TiCd2 (P4/nmm)

This crystal was built from TiAg2 (P4/nmm) by replacing Ag by Cd.

r2SCAN: meta-GGA DFT (our DFT code), gave the structure
PBEsol: plane-wave DFT (our DFT code), relaxed for itself

Computing times, on virtual CPUs of a shared AMD EPYC server
Method | k-points | One run
r2SCAN (our DFT code) | 12×12×3 | 33 s on 1 CPU
PBEsol (our DFT code) | 12×12×3 | 28 s on 1 CPU
r2SCAN+rVV10 (VASP) | 12×12×3 | not given
OFR2 (VASP) | 12×12×3 | not given
HSE06 (our DFT code) | 10×10×3 | 46 s on 6 CPUs
HISS (our DFT code) | 10×10×3 | 50 s on 6 CPUs
PBEsol+DMFT (w2dynamics) | 12×12×4 | not given
One run is the wall time to compute the 6-atom cell from scratch, at fixed geometry with those k-points, plus any analysis of its bands, orbitals and charges, which differs between methods. DMFT's k-points and times are for primitive cells, which can have fewer atoms, and one run covers its bands and all the iterations of its loop.

The plasma energy is the unscreened one, from the bands' slopes on the Fermi surface, which was sampled on a fine grid of its own, and not on the k-mesh. It is not the plasmon's energy, which is shifted by transitions between bands. Among metals that have been measured, Drude fits to optical data mostly come within 10% of such values for simple and noble metals. They are up to about 40% lower for transition metals and their compounds, and lower still for strongly correlated ones. The mean over directions is a root mean square. The resistivity is only the part that phonons cause in a perfect, ordered crystal, by the Boltzmann equation with harmonic phonons and no thermal expansion. In tests, half of 74 compounds measured 1.1 to 2 times r2SCAN's value, or 1.2 to 2.1 times PBEsol's, in part from their defects. A quarter measured more, carbides often several times as much, and a few about a third less than was computed. The mean over directions is the inverse of the mean conductivity, and is near a polycrystal's value.

Property | Method and value
Formation energy (eV/atom) | r2SCAN gives −0.025, PBEsol gives −0.037
Volume per atom (Å³) | r2SCAN gives 19.52, PBEsol gives 18.92
Resistivity from phonons at 300 K (mean over directions), in μΩ cm | PBEsol gives 20.4
Drude plasma energy (mean over directions), in eV | r2SCAN gives 4.98, PBEsol gives 4.93

It has no band gap in r2SCAN, and the states at the Fermi level are mainly Ti d. It has none in HSE06 or HISS either. Dynamical mean-field theory (PBEsol+DMFT in w2dynamics; U = 3.7 eV and J = 0.57 eV on Ti d) describes the paramagnet at 600 K. Such results depend on U and J. The paramagnet is a Fermi liquid. It has a mass enhancement of 1.2 and no large unscreened d moment.

At 0 K, PBEsol finds no imaginary vibration in a supercell of 192 atoms.

The crystal is tetragonal (P4/nmm). Its primitive cell in fractional coordinates:
a, b, c = 2.941, 2.941, 13.54 Å; α, β, γ = 90°, 90°, 90°
Ti 0.5 0 0.0716
Ti 0 0.5 0.9284
Cd 0.5 0 0.4126
Cd 0 0.5 0.5874
Cd 0.5 0 0.7612
Cd 0 0.5 0.2388